Relaxed structures: Mg3Sc4Al

One point defect at a time was put into Mg3Sc4Al: Mg vacancy (14-fold site); Al-on-Mg antisite (14-fold site); Sc-on-Al antisite. The perfect cell has 32 atoms. Its lattice was held, and the atoms relaxed.

Mg3Sc4Al (P4/mmm), relaxed in vdW-DF2 (VASP):
{"group": "P4/mmm", "cell": {"a": 3.535, "c": 14.315}, "sites": [["Al", "1d", 0.5, 0.5, 0.5], ["Mg", "1c", 0.5, 0.5, 0], ["Mg", "2h", 0.5, 0.5, 0.2569], ["Sc", "2g", 0, 0, 0.1308], ["Sc", "2g", 0, 0, 0.3845]]}

A neutral Mg vacancy (14-fold site) in Mg3Sc4Al (P4/mmm), 32-atom cell, relaxed in r2SCAN (VASP):
{"group": "I4mm", "cell": {"a": 7.05, "c": 28.536}, "sites": [["Al", "2a", 0, 0, 0.5027], ["Al", "2a", 0, 0, 0.9946], ["Al", "4b", 0, 0.5, 0.4982], ["Mg", "2a", 0, 0, 0.1235], ["Mg", "2a", 0, 0, 0.2473], ["Mg", "2a", 0, 0, 0.6179], ["Mg", "2a", 0, 0, 0.7548], ["Mg", "2a", 0, 0, 0.8804], ["Mg", "4b", 0, 0.5, 0.1206], ["Mg", "4b", 0, 0.5, 0.2517], ["Mg", "4b", 0, 0.5, 0.3796], ["Sc", "8c", 0.2368, 0.2368, 0.4406], ["Sc", "8c", 0.2394, 0.2394, 0.3186], ["Sc", "8c", 0.2444, 0.2444, 0.6848], ["Sc", "8c", 0.2448, 0.2448, 0.056]]}

A neutral Mg vacancy (14-fold site) in Mg3Sc4Al (P4/mmm), 32-atom cell, relaxed in PBEsol (VASP):
{"group": "I4mm", "cell": {"a": 6.97, "c": 28.435}, "sites": [["Al", "2a", 0, 0, 0.5028], ["Al", "2a", 0, 0, 0.9947], ["Al", "4b", 0, 0.5, 0.4983], ["Mg", "2a", 0, 0, 0.1234], ["Mg", "2a", 0, 0, 0.2473], ["Mg", "2a", 0, 0, 0.6179], ["Mg", "2a", 0, 0, 0.7547], ["Mg", "2a", 0, 0, 0.8803], ["Mg", "4b", 0, 0.5, 0.1206], ["Mg", "4b", 0, 0.5, 0.2517], ["Mg", "4b", 0, 0.5, 0.3795], ["Sc", "8c", 0.2373, 0.2373, 0.4409], ["Sc", "8c", 0.2397, 0.2397, 0.3184], ["Sc", "8c", 0.2444, 0.2444, 0.6849], ["Sc", "8c", 0.2448, 0.2448, 0.0558]]}

A neutral Mg vacancy (14-fold site) in Mg3Sc4Al (P4/mmm), 32-atom cell, relaxed in vdW-DF2 (VASP):
{"group": "I4mm", "cell": {"a": 7.07, "c": 28.631}, "sites": [["Al", "2a", 0, 0, 0.5023], ["Al", "2a", 0, 0, 0.995], ["Al", "4b", 0, 0.5, 0.4984], ["Mg", "2a", 0, 0, 0.124], ["Mg", "2a", 0, 0, 0.2473], ["Mg", "2a", 0, 0, 0.6185], ["Mg", "2a", 0, 0, 0.7547], ["Mg", "2a", 0, 0, 0.8796], ["Mg", "4b", 0, 0.5, 0.1212], ["Mg", "4b", 0, 0.5, 0.2515], ["Mg", "4b", 0, 0.5, 0.3789], ["Sc", "8c", 0.2378, 0.2378, 0.4404], ["Sc", "8c", 0.2397, 0.2397, 0.318], ["Sc", "8c", 0.2442, 0.2442, 0.685], ["Sc", "8c", 0.245, 0.245, 0.0566]]}

A neutral Al-on-Mg antisite (14-fold site) in Mg3Sc4Al (P4/mmm), 32-atom cell, relaxed in r2SCAN (VASP):
{"group": "I4mm", "cell": {"a": 7.05, "c": 28.536}, "sites": [["Al", "2a", 0, 0, 0.379], ["Al", "2a", 0, 0, 0.501], ["Al", "2a", 0, 0, 0.9972], ["Al", "4b", 0, 0.5, 0.4986], ["Mg", "2a", 0, 0, 0.1218], ["Mg", "2a", 0, 0, 0.2492], ["Mg", "2a", 0, 0, 0.62], ["Mg", "2a", 0, 0, 0.7528], ["Mg", "2a", 0, 0, 0.879], ["Mg", "4b", 0, 0.5, 0.1209], ["Mg", "4b", 0, 0.5, 0.2513], ["Mg", "4b", 0, 0.5, 0.3792], ["Sc", "8c", 0.2437, 0.2437, 0.3177], ["Sc", "8c", 0.2456, 0.2456, 0.4411], ["Sc", "8c", 0.2485, 0.2485, 0.0563], ["Sc", "8c", 0.2487, 0.2487, 0.6849]]}

A neutral Al-on-Mg antisite (14-fold site) in Mg3Sc4Al (P4/mmm), 32-atom cell, relaxed in PBEsol (VASP):
{"group": "I4mm", "cell": {"a": 6.97, "c": 28.435}, "sites": [["Al", "2a", 0, 0, 0.3793], ["Al", "2a", 0, 0, 0.5007], ["Al", "2a", 0, 0, 0.9972], ["Al", "4b", 0, 0.5, 0.4986], ["Mg", "2a", 0, 0, 0.1217], ["Mg", "2a", 0, 0, 0.2492], ["Mg", "2a", 0, 0, 0.6199], ["Mg", "2a", 0, 0, 0.7531], ["Mg", "2a", 0, 0, 0.8788], ["Mg", "4b", 0, 0.5, 0.1208], ["Mg", "4b", 0, 0.5, 0.2514], ["Mg", "4b", 0, 0.5, 0.3792], ["Sc", "8c", 0.243, 0.243, 0.318], ["Sc", "8c", 0.2457, 0.2457, 0.4411], ["Sc", "8c", 0.2484, 0.2484, 0.056], ["Sc", "8c", 0.2485, 0.2485, 0.6849]]}

A neutral Al-on-Mg antisite (14-fold site) in Mg3Sc4Al (P4/mmm), 32-atom cell, relaxed in vdW-DF2 (VASP):
{"group": "I4mm", "cell": {"a": 7.07, "c": 28.631}, "sites": [["Al", "2a", 0, 0, 0.3783], ["Al", "2a", 0, 0, 0.5014], ["Al", "2a", 0, 0, 0.9972], ["Al", "4b", 0, 0.5, 0.4988], ["Mg", "2a", 0, 0, 0.1225], ["Mg", "2a", 0, 0, 0.249], ["Mg", "2a", 0, 0, 0.6205], ["Mg", "2a", 0, 0, 0.7527], ["Mg", "2a", 0, 0, 0.8784], ["Mg", "4b", 0, 0.5, 0.1215], ["Mg", "4b", 0, 0.5, 0.2512], ["Mg", "4b", 0, 0.5, 0.3786], ["Sc", "8c", 0.2441, 0.2441, 0.3173], ["Sc", "8c", 0.2457, 0.2457, 0.4408], ["Sc", "8c", 0.2481, 0.2481, 0.0568], ["Sc", "8c", 0.2485, 0.2485, 0.6851]]}

A neutral Sc-on-Al antisite in Mg3Sc4Al (P4/mmm), 32-atom cell, relaxed in r2SCAN (VASP):
{"group": "I4/mmm", "cell": {"a": 7.05, "c": 28.536}, "sites": [["Al", "2a", 0, 0, 0], ["Al", "4c", 0, 0.5, 0], ["Mg", "4d", 0, 0.5, 0.25], ["Mg", "4e", 0, 0, 0.1242], ["Mg", "4e", 0, 0, 0.2496], ["Mg", "4e", 0, 0, 0.3801], ["Mg", "8g", 0, 0.5, 0.1224], ["Sc", "2b", 0, 0, 0.5], ["Sc", "16m", 0.242, 0.242, 0.0583], ["Sc", "16m", 0.2493, 0.2493, 0.1858]]}

A neutral Sc-on-Al antisite in Mg3Sc4Al (P4/mmm), 32-atom cell, relaxed in PBEsol (VASP):
{"group": "I4/mmm", "cell": {"a": 6.97, "c": 28.435}, "sites": [["Al", "2a", 0, 0, 0], ["Al", "4c", 0, 0.5, 0], ["Mg", "4d", 0, 0.5, 0.25], ["Mg", "4e", 0, 0, 0.124], ["Mg", "4e", 0, 0, 0.2498], ["Mg", "4e", 0, 0, 0.3799], ["Mg", "8g", 0, 0.5, 0.1224], ["Sc", "2b", 0, 0, 0.5], ["Sc", "16m", 0.2423, 0.2423, 0.0579], ["Sc", "16m", 0.2493, 0.2493, 0.1861]]}

A neutral Sc-on-Al antisite in Mg3Sc4Al (P4/mmm), 32-atom cell, relaxed in vdW-DF2 (VASP):
{"group": "I4/mmm", "cell": {"a": 7.07, "c": 28.631}, "sites": [["Al", "2a", 0, 0, 0], ["Al", "4c", 0, 0.5, 0], ["Mg", "4d", 0, 0.5, 0.25], ["Mg", "4e", 0, 0, 0.1248], ["Mg", "4e", 0, 0, 0.2496], ["Mg", "4e", 0, 0, 0.3797], ["Mg", "8g", 0, 0.5, 0.123], ["Sc", "2b", 0, 0, 0.5], ["Sc", "16m", 0.2422, 0.2422, 0.0586], ["Sc", "16m", 0.2496, 0.2496, 0.1862]]}
